Relaxed structures: CuAlO2

In CuAlO2, one Cu atom in 16 was replaced by Co, Pd or Ag. All runs used one cell of 64 atoms, in which the atoms and the lattice relaxed.

Co substituting for Cu in CuAlO2 (R-3m), 1 in 16, spin-polarized, relaxed in HSE06:
{"group": "R-3m", "cell": {"a": 11.421, "c": 16.948}, "sites": [["Al", "3b", 0, 0, 0.5], ["Al", "9d", 0, 0.5, 0.5], ["Al", "18g", 0, 0.25, 0.5], ["Al", "18h", 0.0836, 0.1673, 0.1672], ["Co", "3a", 0, 0, 0], ["Cu", "9e", 0, 0.5, 0], ["Cu", "18f", 0, 0.2488, 0], ["Cu", "18h", 0.0834, 0.1668, 0.6666], ["O", "6c", 0, 0, 0.1101], ["O", "18h", 0.0002, 0.5001, 0.1098], ["O", "18h", 0.0833, 0.1665, 0.7765], ["O", "18h", 0.0833, 0.1667, 0.5567], ["O", "36i", 0.0001, 0.25, 0.1101]]}

Co substituting for Cu in CuAlO2 (R-3m), 1 in 16, spin-polarized, relaxed in PBEsol:
{"group": "R-3m", "cell": {"a": 11.398, "c": 16.916}, "sites": [["Al", "3b", 0, 0, 0.5], ["Al", "9d", 0, 0.5, 0.5], ["Al", "18g", 0, 0.2499, 0.5], ["Al", "18h", 0.0837, 0.1674, 0.1672], ["Co", "3a", 0, 0, 0], ["Cu", "9e", 0, 0.5, 0], ["Cu", "18f", 0, 0.2469, 0], ["Cu", "18h", 0.0834, 0.1667, 0.6666], ["O", "6c", 0, 0, 0.1091], ["O", "18h", 0.0003, 0.5002, 0.1094], ["O", "18h", 0.0832, 0.1663, 0.7762], ["O", "18h", 0.0834, 0.1667, 0.5571], ["O", "36i", 0.0001, 0.2499, 0.1098]]}

Co substituting for Cu in CuAlO2 (R-3m), 1 in 16, spin-polarized, relaxed in r2SCAN:
{"group": "R-3m", "cell": {"a": 11.381, "c": 16.96}, "sites": [["Al", "3b", 0, 0, 0.5], ["Al", "9d", 0, 0.5, 0.5], ["Al", "18g", 0, 0.25, 0.5], ["Al", "18h", 0.0836, 0.1672, 0.1672], ["Co", "3a", 0, 0, 0], ["Cu", "9e", 0, 0.5, 0], ["Cu", "18f", 0, 0.2485, 0], ["Cu", "18h", 0.0834, 0.1669, 0.6666], ["O", "6c", 0, 0, 0.11], ["O", "18h", 0.0002, 0.5001, 0.1097], ["O", "18h", 0.0833, 0.1666, 0.7764], ["O", "18h", 0.0834, 0.1667, 0.5568], ["O", "36i", 0.0001, 0.2499, 0.11]]}

Pd substituting for Cu in CuAlO2 (R-3m), 1 in 16, spin-polarized, relaxed in HSE06:
{"group": "R-3m", "cell": {"a": 11.415, "c": 17.004}, "sites": [["Al", "3b", 0, 0, 0.5], ["Al", "9d", 0, 0.5, 0.5], ["Al", "18g", 0, 0.2504, 0.5], ["Al", "18h", 0.0835, 0.167, 0.1691], ["Cu", "9e", 0, 0.5, 0], ["Cu", "18f", 0, 0.2458, 0], ["Cu", "18h", 0.0844, 0.1687, 0.6655], ["O", "6c", 0, 0, 0.1172], ["O", "18h", 0.0006, 0.5003, 0.1094], ["O", "18h", 0.0835, 0.167, 0.5563], ["O", "18h", 0.0845, 0.1691, 0.7745], ["O", "36i", 0.0003, 0.2493, 0.1104], ["Pd", "3a", 0, 0, 0]]}

Pd substituting for Cu in CuAlO2 (R-3m), 1 in 16, spin-polarized, relaxed in PBEsol:
{"group": "R-3m", "cell": {"a": 11.393, "c": 16.977}, "sites": [["Al", "3b", 0, 0, 0.5], ["Al", "9d", 0, 0.5, 0.5], ["Al", "18g", 0, 0.2504, 0.5], ["Al", "18h", 0.0835, 0.167, 0.1691], ["Cu", "9e", 0, 0.5, 0], ["Cu", "18f", 0, 0.2441, 0], ["Cu", "18h", 0.0846, 0.1693, 0.6655], ["O", "6c", 0, 0, 0.1169], ["O", "18h", 0.0007, 0.5004, 0.109], ["O", "18h", 0.0835, 0.167, 0.5567], ["O", "18h", 0.0845, 0.169, 0.774], ["O", "36i", 0.0004, 0.2493, 0.1101], ["Pd", "3a", 0, 0, 0]]}

Pd substituting for Cu in CuAlO2 (R-3m), 1 in 16, spin-polarized, relaxed in r2SCAN:
{"group": "R-3m", "cell": {"a": 11.375, "c": 17.021}, "sites": [["Al", "3b", 0, 0, 0.5], ["Al", "9d", 0, 0.5, 0.5], ["Al", "18g", 0, 0.2504, 0.5], ["Al", "18h", 0.0835, 0.1669, 0.1692], ["Cu", "9e", 0, 0.5, 0], ["Cu", "18f", 0, 0.2449, 0], ["Cu", "18h", 0.0846, 0.1693, 0.6655], ["O", "6c", 0, 0, 0.1176], ["O", "18h", 0.0007, 0.5003, 0.1092], ["O", "18h", 0.0835, 0.167, 0.5564], ["O", "18h", 0.0846, 0.1692, 0.7742], ["O", "36i", 0.0004, 0.2492, 0.1104], ["Pd", "3a", 0, 0, 0]]}

Ag substituting for Cu in CuAlO2 (R-3m), 1 in 16, relaxed in HSE06:
{"group": "R-3m", "cell": {"a": 11.427, "c": 17.02}, "sites": [["Ag", "3a", 0, 0, 0], ["Al", "3b", 0, 0, 0.5], ["Al", "9d", 0, 0.5, 0.5], ["Al", "18g", 0, 0.2503, 0.5], ["Al", "18h", 0.0836, 0.1672, 0.1695], ["Cu", "9e", 0, 0.5, 0], ["Cu", "18f", 0, 0.2513, 0], ["Cu", "18h", 0.0844, 0.1687, 0.6654], ["O", "6c", 0, 0, 0.1187], ["O", "18h", 0.0006, 0.5003, 0.1094], ["O", "18h", 0.0835, 0.167, 0.5562], ["O", "18h", 0.0848, 0.1696, 0.7743], ["O", "36i", 0.0004, 0.2494, 0.1104]]}

Ag substituting for Cu in CuAlO2 (R-3m), 1 in 16, relaxed in PBEsol:
{"group": "R-3m", "cell": {"a": 11.405, "c": 16.99}, "sites": [["Ag", "3a", 0, 0, 0], ["Al", "3b", 0, 0, 0.5], ["Al", "9d", 0, 0.5, 0.5], ["Al", "18g", 0, 0.2503, 0.5], ["Al", "18h", 0.0836, 0.1673, 0.1696], ["Cu", "9e", 0, 0.5, 0], ["Cu", "18f", 0, 0.2512, 0], ["Cu", "18h", 0.0846, 0.1693, 0.6654], ["O", "6c", 0, 0, 0.1183], ["O", "18h", 0.0007, 0.5004, 0.109], ["O", "18h", 0.0835, 0.1669, 0.5566], ["O", "18h", 0.0848, 0.1695, 0.774], ["O", "36i", 0.0005, 0.2494, 0.11]]}

Ag substituting for Cu in CuAlO2 (R-3m), 1 in 16, relaxed in r2SCAN:
{"group": "R-3m", "cell": {"a": 11.387, "c": 17.035}, "sites": [["Ag", "3a", 0, 0, 0], ["Al", "3b", 0, 0, 0.5], ["Al", "9d", 0, 0.5, 0.5], ["Al", "18g", 0, 0.2503, 0.5], ["Al", "18h", 0.0836, 0.1672, 0.1696], ["Cu", "9e", 0, 0.5, 0], ["Cu", "18f", 0, 0.2517, 0], ["Cu", "18h", 0.0846, 0.1693, 0.6654], ["O", "6c", 0, 0, 0.1189], ["O", "18h", 0.0007, 0.5003, 0.1093], ["O", "18h", 0.0835, 0.167, 0.5563], ["O", "18h", 0.0848, 0.1697, 0.7742], ["O", "36i", 0.0005, 0.2494, 0.1103]]}
